Relaxed structures: CaHF

In CaHF, every Ca atom was replaced by Mg, Sr or Ba. Each began in the structure of CaHF, and the atoms and the lattice relaxed within its symmetry.

MgHF (F-43m), unstable to distortion according to a learned potential, relaxed in PBEsol (VASP):
{"group": "F-43m", "cell": {"a": 4.859}, "sites": [["F", "4c", 0.25, 0.25, 0.25], ["H", "4d", 0.25, 0.25, 0.75], ["Mg", "4a", 0, 0, 0]]}
